Relaxed structures: H4MnAs3NS6

In H4MnAs3NS6, every As atom was replaced by P, Sb or Bi. Each began in the structure of H4MnAs3NS6, and the atoms and the lattice relaxed within its symmetry.

H4MnP3NS6 (R3), spin-polarized, relaxed in PBEsol:
{"group": "R3", "cell": {"a": 8.913, "c": 10.675}, "sites": [["H", "3a", 0, 0, 0.0934], ["H", "9b", 0.0459, 0.1272, 0.9655], ["Mn", "3a", 0, 0, 0.3828], ["N", "3a", 0, 0, 0.9963], ["P", "9b", 0.1549, 0.4457, 0.3312], ["S", "9b", 0.046, 0.8127, 0.556], ["S", "9b", 0.1231, 0.4162, 0.9313]]}

H4MnP3NS6 (R3), spin-polarized, relaxed in r2SCAN:
{"group": "R3", "cell": {"a": 9.058, "c": 11.14}, "sites": [["H", "3a", 0, 0, 0.9127], ["H", "9b", 0.1231, 0.0442, 0.034], ["Mn", "3a", 0, 0, 0.6149], ["N", "3a", 0, 0, 0.0046], ["P", "9b", 0.044, 0.2209, 0.3387], ["S", "9b", 0.0331, 0.2472, 0.735], ["S", "9b", 0.1493, 0.7136, 0.1068]]}

H4MnSb3NS6 (R3), spin-polarized, relaxed in PBEsol:
{"group": "R3", "cell": {"a": 9.471, "c": 10.46}, "sites": [["H", "3a", 0, 0, 0.1031], ["H", "9b", 0.056, 0.1213, 0.9726], ["Mn", "3a", 0, 0, 0.3796], ["N", "3a", 0, 0, 0.0036], ["S", "9b", 0.0403, 0.8045, 0.5352], ["S", "9b", 0.1471, 0.4106, 0.9242], ["Sb", "9b", 0.1387, 0.4362, 0.3474]]}

H4MnSb3NS6 (R3), spin-polarized, relaxed in r2SCAN:
{"group": "R3", "cell": {"a": 9.668, "c": 11.061}, "sites": [["H", "3a", 0, 0, 0.0972], ["H", "9b", 0.0539, 0.1167, 0.975], ["Mn", "3a", 0, 0, 0.3797], ["N", "3a", 0, 0, 0.0044], ["S", "9b", 0.0436, 0.8089, 0.541], ["S", "9b", 0.1438, 0.4179, 0.9269], ["Sb", "9b", 0.1439, 0.4357, 0.3381]]}

H4MnBi3NS6 (R3), spin-polarized, relaxed in PBEsol:
{"group": "R3", "cell": {"a": 9.637, "c": 10.376}, "sites": [["Bi", "9b", 0.1291, 0.43, 0.3544], ["H", "3a", 0, 0, 0.1088], ["H", "9b", 0.0597, 0.1197, 0.9777], ["Mn", "3a", 0, 0, 0.3844], ["N", "3a", 0, 0, 0.0084], ["S", "9b", 0.0379, 0.8041, 0.5257], ["S", "9b", 0.1539, 0.4033, 0.9165]]}

H4MnBi3NS6 (R3), spin-polarized, relaxed in r2SCAN:
{"group": "R3", "cell": {"a": 9.86, "c": 10.691}, "sites": [["Bi", "9b", 0.1343, 0.428, 0.3477], ["H", "3a", 0, 0, 0.1042], ["H", "9b", 0.0558, 0.9409, 0.9785], ["Mn", "3a", 0, 0, 0.3814], ["N", "3a", 0, 0, 0.0081], ["S", "9b", 0.0424, 0.8085, 0.5341], ["S", "9b", 0.1503, 0.4129, 0.9167]]}

H4MnSb3NS6 (R3), held on the lattice of H4MnAs3NS6, spin-polarized, relaxed in HSE06:
{"group": "R3", "cell": {"a": 9.281, "c": 11.361}, "sites": [["H", "3a", 0, 0, 0.098], ["H", "9b", 0.0568, 0.1218, 0.9789], ["Mn", "3a", 0, 0, 0.381], ["N", "3a", 0, 0, 0.0078], ["S", "9b", 0.0422, 0.8023, 0.5388], ["S", "9b", 0.1497, 0.4083, 0.9275], ["Sb", "9b", 0.1413, 0.4355, 0.3341]]}

H4MnSb3NS6 (R3), held on the lattice of H4MnAs3NS6, spin-polarized, relaxed in PBEsol:
{"group": "R3", "cell": {"a": 9.11, "c": 10.567}, "sites": [["H", "3a", 0, 0, 0.1036], ["H", "9b", 0.0618, 0.1267, 0.9744], ["Mn", "3a", 0, 0, 0.3803], ["N", "3a", 0, 0, 0.0053], ["S", "9b", 0.0373, 0.7973, 0.5321], ["S", "9b", 0.1535, 0.4047, 0.9236], ["Sb", "9b", 0.1352, 0.4368, 0.3483]]}

H4MnSb3NS6 (R3), held on the lattice of H4MnAs3NS6, spin-polarized, relaxed in r2SCAN:
{"group": "R3", "cell": {"a": 9.263, "c": 11.112}, "sites": [["H", "3a", 0, 0, 0.0979], ["H", "9b", 0.0594, 0.1223, 0.9762], ["Mn", "3a", 0, 0, 0.3812], ["N", "3a", 0, 0, 0.0057], ["S", "9b", 0.0408, 0.8005, 0.5383], ["S", "9b", 0.1512, 0.4093, 0.9267], ["Sb", "9b", 0.1388, 0.435, 0.3386]]}
